Crystal record: Pr2Hf2O5S2 (I4/mmm)

This crystal was derived from Pr2Ti2O5S2 (I4/mmm) by replacing Ti by Hf.

Method
VASP relaxed the cell in PBEsol, with PBE PAW potentials (O, S, Pr, Hf_pv), a 520 eV cutoff, Gaussian smearing of 0.1 eV. That geometry also served for r2SCAN (VASP). A copy was also relaxed with the machine-learned potential MACE-MPA-0.

Computing times, on virtual CPUs of a shared Intel Xeon server
Method | k-points | One run
PBEsol (VASP) | 8×8×8 | 7.1 min on 16 CPUs
r2SCAN (VASP) | 8×8×8 | 36 min on 8 CPUs
mBEEF (VASP) | 8×8×8 | 44 min on 8 CPUs
HSE06 (VASP) | 5×5×5 | 1.8 h on 16 CPUs
MACE-MPA-0 | n/a | under 1 s on 1 CPU
One run is the wall time to compute the 11-atom cell from scratch, at fixed geometry with those k-points, plus any analysis of its bands, orbitals and charges, which differs between methods.

The formation energy's elemental references include the S8 molecule. PBEsol: Without U the 4f levels lie too near the Fermi level. r2SCAN: Without U the 4f levels lie too near the Fermi level. The density of states is a broadened average over interpolated bands, and can be 20% or more from the value at the Fermi level itself. The spins were started parallel, and another order may lie lower.

Structure
data_Pr2Hf2O5S2
_symmetry_space_group_name_H-M 'I4/mmm'
_symmetry_Int_Tables_number 139
_cell_length_a 3.947
_cell_length_b 3.947
_cell_length_c 23.654
_cell_angle_alpha 90
_cell_angle_beta 90
_cell_angle_gamma 90
loop_
_atom_site_label
_atom_site_fract_x
_atom_site_fract_y
_atom_site_fract_z
O1 0 0 0
O2 0 0.5 0.1049
S1 0 0 0.2059
Hf1 0 0 0.0817
Pr1 0 0 0.3279

Properties
Band gap (eV): PBEsol gives 0.00, r2SCAN gives 0.85
Formation energy (eV/atom): PBEsol gives −3.195, MACE-MPA-0 gives −3.259
Spin moment per atom (μB): PBEsol gives 0.36, r2SCAN gives 0.36
Volume per atom (Å³): PBEsol gives 16.75, MACE-MPA-0 gives 17.74
Bulk modulus (GPa): MACE-MPA-0 gives 130
Density of states within 0.4 eV of E_F (states/eV per atom): PBEsol gives 1.02

It has no band gap in PBEsol, and the states at the Fermi level are mainly Pr f.

Stability
At 0 K, MACE-MPA-0 finds no imaginary vibration in a supercell of 44 atoms.